Relaxed structures: LiTlSSe

In LiTlSSe, one S atom in 10 was replaced by P, Cl or Te. All runs used one cell of 40 atoms, in which the atoms and the lattice relaxed.

LiTlSSe (C2), relaxed in r2SCAN:
{"group": "C2", "cell": {"a": 8.312, "b": 11.796, "c": 5.8, "beta": 134.25}, "sites": [["Li", "2a", 0, 0.8604, 0], ["Li", "2b", 0, 0.6396, 0.5], ["S", "4c", 0.2444, 0.75, 0.4944], ["Se", "4c", 0.25, 0, 0.0307], ["Tl", "2a", 0, 0.3751, 0], ["Tl", "2b", 0, 0.1249, 0.5]]}

LiTlSSe (C2), relaxed in PBEsol:
{"group": "C2", "cell": {"a": 8.235, "b": 11.751, "c": 5.719, "beta": 133.97}, "sites": [["Li", "2a", 0, 0.8591, 0], ["Li", "2b", 0, 0.6409, 0.5], ["S", "4c", 0.2441, 0.75, 0.4942], ["Se", "4c", 0.2499, 0, 0.0358], ["Tl", "2a", 0, 0.376, 0], ["Tl", "2b", 0, 0.1241, 0.5]]}

LiTlSSe (C2), relaxed in r2SCAN+rVV10:
{"group": "C2", "cell": {"a": 8.247, "b": 11.742, "c": 5.741, "beta": 134.11}, "sites": [["Li", "2a", 0, 0.86, 0], ["Li", "2b", 0, 0.64, 0.5], ["S", "4c", 0.2427, 0.75, 0.4927], ["Se", "4c", 0.2499, 0, 0.0343], ["Tl", "2a", 0, 0.3756, 0], ["Tl", "2b", 0, 0.1244, 0.5]]}

P substituting for S in LiTlSSe (C2), 1 in 10, spin-polarized, relaxed in r2SCAN:
40
Lattice="8.7601 -2.9986 5.9407 -8.6693 3.0001 5.8084 -2.8594 -8.997 5.8512" pbc="T T T"
Li 0.023 -1.48 1.283
Se 1.307 -2.956 2.946
Se -1.3 -0.003 2.882
Tl -2.88 -1.519 4.377
Tl 3.012 -1.535 4.396
Li -5.786 1.531 4.517
Li 0.03 -4.455 4.584
S -4.314 -5.935 5.847
S -4.377 0.005 5.807
S 1.467 -5.911 5.892
S -1.42 -3.005 5.885
S 4.441 -3.017 5.909
Li -2.876 -4.482 7.185
Li 2.974 -4.5 7.191
Tl 0.036 -7.457 7.343
Tl -5.806 -1.539 7.295
Tl 0.076 -1.514 7.341
Se 1.732 -8.973 8.747
Se 4.262 -5.986 8.84
Se -7.395 -5.925 8.762
Se -4.156 -2.961 8.79
Se 1.706 -2.994 8.817
Se -1.497 0.007 8.841
Se -1.596 -5.984 8.869
Li -2.711 -7.745 10.337
Tl -5.715 -4.511 10.315
Tl 0.084 -4.476 10.294
Li -2.797 -1.512 10.435
Li 2.997 -7.498 10.452
S -1.29 -9.003 11.74
P -4.264 -6.097 11.705
S -10.076 -5.979 11.676
S 1.522 -6.04 11.737
S -1.335 -2.938 11.758
Li -5.827 -7.744 13.083
Li 0.079 -7.472 13.06
Tl -2.84 -4.524 13.131
Tl 2.969 -10.437 13.258
Se -1.141 -5.916 14.676
Tl -2.737 -7.43 16.129

P substituting for S in LiTlSSe (C2), 1 in 10, spin-polarized, relaxed in PBEsol:
40
Lattice="8.6363 -2.9873 5.9319 -8.5206 2.9889 5.7613 -2.8014 -8.9626 5.8168" pbc="T T T"
Li 0.027 -1.478 1.261
Se 1.264 -2.94 2.936
Se -1.246 0.004 2.859
Tl -2.824 -1.516 4.335
Tl 2.987 -1.527 4.359
Li -5.69 1.525 4.499
Li 0.039 -4.436 4.581
S -4.232 -5.904 5.811
S -4.302 0.006 5.763
S 1.456 -5.885 5.865
S -1.388 -2.99 5.858
S 4.391 -3.001 5.883
Li -2.816 -4.467 7.136
Li 2.95 -4.488 7.138
Tl 0.046 -7.421 7.325
Tl -5.699 -1.537 7.257
Tl 0.099 -1.509 7.314
Se 1.77 -8.932 8.686
Se -7.297 -5.895 8.706
Se -4.049 -2.95 8.743
Se -1.592 -5.955 8.844
Se 4.184 -5.961 8.805
Se 1.734 -2.985 8.774
Se -1.475 0.009 8.803
Tl 0.106 -4.456 10.241
Li -2.664 -7.714 10.317
Tl -5.6 -4.512 10.252
Li 2.976 -7.474 10.419
Li -2.727 -1.516 10.394
P -4.177 -6.095 11.64
S -9.893 -5.95 11.603
S -1.231 -8.967 11.678
S 1.525 -6.019 11.682
S -1.292 -2.927 11.709
Li -5.69 -7.718 12.974
Li 0.102 -7.439 12.983
Tl -2.782 -4.527 13.067
Tl 2.946 -10.394 13.211
Se -1.057 -5.881 14.601
Tl -2.652 -7.397 16.038

P substituting for S in LiTlSSe (C2), 1 in 10, spin-polarized, relaxed in r2SCAN+rVV10:
40
Lattice="8.6718 -2.9836 5.9188 -8.571 2.9853 5.7709 -2.8232 -8.9518 5.8188" pbc="T T T"
Li 0.026 -1.474 1.271
Se 1.276 -2.937 2.933
Se -1.266 -0.003 2.862
Tl -2.846 -1.516 4.346
Tl 2.995 -1.528 4.364
Li -5.721 1.523 4.496
Li 0.034 -4.428 4.567
S -4.262 -5.892 5.815
S -4.33 0.011 5.771
S 1.454 -5.869 5.865
S -1.402 -2.998 5.858
S 4.404 -3.009 5.882
Li -2.84 -4.46 7.146
Li 2.953 -4.478 7.149
Tl 0.037 -7.416 7.317
Tl -5.743 -1.537 7.258
Tl 0.088 -1.507 7.307
Se 1.75 -8.924 8.693
Se -7.332 -5.89 8.713
Se -4.088 -2.944 8.746
Se -1.598 -5.95 8.832
Se 4.204 -5.956 8.796
Se 1.721 -2.978 8.772
Se -1.487 0.007 8.798
Tl 0.094 -4.452 10.235
Li -2.681 -7.707 10.295
Tl -5.647 -4.493 10.259
Li 2.976 -7.465 10.403
Li -2.755 -1.508 10.384
P -4.21 -6.084 11.64
S -9.957 -5.954 11.609
S -1.257 -8.95 11.676
S 1.515 -6.023 11.675
S -1.31 -2.915 11.699
Li -5.744 -7.708 12.998
Li 0.086 -7.432 12.988
Tl -2.801 -4.509 13.064
Tl 2.946 -10.381 13.202
Se -1.092 -5.879 14.6
Tl -2.689 -7.39 16.04

Cl substituting for S in LiTlSSe (C2), 1 in 10, relaxed in PBEsol:
40
Lattice="8.5203 -2.9758 5.9481 -8.5267 2.9736 5.9559 -2.8422 -8.9189 5.9552" pbc="T T T"
Li 0.004 -1.494 1.321
Se 1.191 -3.009 2.986
Se -1.211 -0.004 2.991
Tl 2.832 -1.507 4.431
Tl -2.852 -1.453 4.493
Li -0.005 -4.484 4.698
Li -5.717 1.477 4.679
S 4.264 -3.035 5.906
S -4.26 -5.934 5.952
S 1.387 -5.907 6.044
S -1.433 -3.01 5.952
S -4.25 0.096 5.966
Li -2.836 -4.484 7.24
Li 2.88 -4.46 7.244
Tl 0.019 -1.506 7.445
Tl -5.668 -1.442 7.432
Tl -0.063 -7.456 7.499
Se 1.622 -8.921 8.934
Se -7.409 -6.055 8.864
Se -4.039 -2.961 8.878
Se 1.677 -2.971 8.906
Se -1.636 -0.022 8.902
Se -1.668 -5.937 8.97
Se 4.027 -5.926 8.976
Tl -5.938 -4.292 10.196
Tl 0.045 -4.471 10.371
Li 2.834 -7.453 10.624
Li -2.895 -7.418 10.636
Li -2.849 -1.499 10.574
S -1.451 -8.902 11.86
S -9.965 -6.005 11.932
S 1.437 -5.976 11.912
Cl -4.261 -5.93 11.927
S -1.382 -2.917 11.853
Li -0.003 -7.478 13.131
Li -5.644 -7.397 13.212
Tl 2.843 -10.453 13.375
Tl -2.599 -4.283 13.626
Se -1.128 -6.065 14.925
Tl -2.868 -7.479 16.369

Cl substituting for S in LiTlSSe (C2), 1 in 10, relaxed in r2SCAN+rVV10:
40
Lattice="8.5987 -2.9873 5.9459 -8.5828 2.9738 5.9156 -2.8477 -8.9251 5.937" pbc="T T T"
Li 0.008 -1.469 1.295
Se 1.214 -2.997 2.937
Se -1.258 0.02 2.935
Tl 2.855 -1.526 4.41
Tl -2.855 -1.427 4.478
Li -5.747 1.511 4.608
Li 0.041 -4.476 4.655
S 4.282 -3.06 5.886
S -1.421 -3.016 5.891
S -4.279 0.127 5.904
S 1.376 -5.854 6.059
Li -2.847 -4.47 7.2
Li 2.888 -4.462 7.265
Tl 0.025 -1.53 7.404
Tl -5.685 -1.449 7.378
Tl -0.05 -7.413 7.464
Se -7.45 -6.034 8.793
Se -4.046 -2.931 8.789
Se 1.611 -8.918 8.895
Se 4.142 -5.962 8.931
Se -1.702 -5.95 8.945
Se 1.642 -2.979 8.918
Se -1.615 -0.066 8.894
Tl 0.029 -4.517 10.336
Tl -5.824 -4.396 10.286
Li -2.889 -1.533 10.523
Li -2.887 -7.471 10.593
Li 2.877 -7.475 10.565
S -1.437 -8.928 11.82
S 1.472 -5.987 11.849
S -1.403 -2.937 11.827
S 4.302 -8.914 11.867
S -10.004 -5.983 11.862
Cl -4.092 -6.066 12.082
Li 0.028 -7.486 13.078
Li -5.665 -7.446 13.213
Tl 2.835 -10.446 13.327
Tl -2.522 -4.281 13.628
Se -1.116 -6.067 14.88
Tl -2.877 -7.492 16.318

Te substituting for S in LiTlSSe (C2), 1 in 10, relaxed in r2SCAN:
40
Lattice="8.7939 -2.9865 5.9429 -8.7749 2.9852 5.9145 -2.9199 -8.9619 5.925" pbc="T T T"
Li 0.042 -1.482 1.283
Se -1.335 -0.038 2.887
Se 1.287 -2.964 2.973
Tl 2.944 -1.525 4.474
Tl -2.935 -1.448 4.476
Li -5.857 1.526 4.571
Li 0.01 -4.426 4.66
S -4.383 -5.931 5.923
S 1.488 -5.89 5.92
S -1.474 -2.972 5.943
S 4.415 -3.028 5.937
S -4.452 0.046 5.918
Li -2.94 -4.449 7.231
Li 2.969 -4.484 7.264
Tl 0.061 -7.44 7.375
Tl -5.915 -1.493 7.374
Tl 0.012 -1.493 7.428
Se -7.529 -5.945 8.811
Se -1.586 -5.946 8.831
Se -4.25 -2.939 8.846
Se 1.616 -8.935 8.943
Se 4.268 -5.949 8.937
Se 1.649 -2.986 8.888
Se -1.575 -0.043 8.987
Li -2.691 -7.675 10.289
Tl -5.903 -4.437 10.295
Tl 0.01 -4.469 10.363
Li 2.956 -7.451 10.558
Li -2.917 -1.537 10.57
S -10.197 -5.98 11.844
S 1.448 -6.009 11.84
S -1.435 -8.963 11.861
Te -4.368 -6.207 11.852
S -1.399 -2.939 11.865
Li -0.03 -7.437 13.148
Tl 2.925 -10.427 13.329
Li -6.053 -7.68 13.409
Tl -2.825 -4.433 13.405
Se -1.209 -5.947 14.891
Tl -2.87 -7.437 16.322

Te substituting for S in LiTlSSe (C2), 1 in 10, relaxed in PBEsol:
40
Lattice="8.6763 -2.9689 5.9309 -8.6526 2.9683 5.8955 -2.8753 -8.9034 5.9079" pbc="T T T"
Li 0.043 -1.472 1.267
Se -1.299 -0.037 2.876
Se 1.243 -2.939 2.968
Tl 2.906 -1.505 4.454
Tl -2.895 -1.442 4.453
Li -5.774 1.523 4.564
Li 0.016 -4.393 4.665
S -4.318 -5.887 5.907
S 1.477 -5.85 5.901
S -1.453 -2.955 5.928
S 4.357 -3.01 5.918
S -4.391 0.05 5.894
Li 2.936 -4.458 7.231
Li -2.9 -4.417 7.199
Tl 0.062 -7.385 7.365
Tl -5.831 -1.479 7.362
Tl 0.013 -1.484 7.417
Se -7.449 -5.897 8.782
Se -1.586 -5.898 8.809
Se -4.164 -2.917 8.821
Se 1.628 -8.868 8.916
Se 4.189 -5.917 8.91
Se 1.661 -2.967 8.863
Se -1.57 -0.043 8.969
Li -2.636 -7.633 10.262
Tl -5.811 -4.415 10.258
Tl 0.019 -4.439 10.33
Li 2.925 -7.402 10.545
Li -2.875 -1.533 10.555
S -1.41 -8.898 11.837
Te -4.301 -6.197 11.818
S 1.437 -5.973 11.809
S -10.048 -5.94 11.811
S -1.377 -2.919 11.837
Li -0.028 -7.379 13.101
Tl 2.887 -10.357 13.3
Li -5.974 -7.64 13.369
Tl -2.781 -4.417 13.374
Se -1.155 -5.905 14.855
Tl -2.819 -7.386 16.275

Te substituting for S in LiTlSSe (C2), 1 in 10, relaxed in r2SCAN+rVV10:
40
Lattice="8.707 -2.9678 5.9264 -8.6882 2.9667 5.8982 -2.891 -8.9057 5.9085" pbc="T T T"
Li 0.045 -1.473 1.274
Se -1.308 -0.04 2.875
Se 1.255 -2.944 2.965
Tl 2.915 -1.515 4.46
Tl -2.906 -1.435 4.462
Li -5.798 1.517 4.558
Li 0.012 -4.396 4.651
S -4.34 -5.882 5.907
S 1.48 -5.841 5.902
S -1.459 -2.963 5.926
S 4.372 -3.021 5.922
S -4.411 0.056 5.902
Li 2.942 -4.457 7.244
Li -2.913 -4.418 7.204
Tl 0.066 -7.393 7.356
Tl -5.861 -1.485 7.356
Tl 0.011 -1.483 7.412
Se -7.47 -5.905 8.787
Se -1.586 -5.904 8.799
Se -4.191 -2.919 8.819
Se 1.618 -8.874 8.922
Se 4.208 -5.912 8.913
Se 1.651 -2.967 8.864
Se -1.575 -0.045 8.967
Li -2.658 -7.626 10.254
Tl -5.839 -4.413 10.263
Tl 0.008 -4.442 10.328
Li 2.928 -7.402 10.534
Li -2.892 -1.532 10.544
S -1.423 -8.896 11.83
Te -4.323 -6.189 11.82
S -10.092 -5.952 11.811
S 1.429 -5.985 11.806
S -1.387 -2.911 11.832
Li -0.035 -7.388 13.111
Tl 2.895 -10.36 13.295
Li -5.998 -7.633 13.376
Tl -2.799 -4.406 13.373
Se -1.18 -5.909 14.851
Tl -2.841 -7.39 16.276
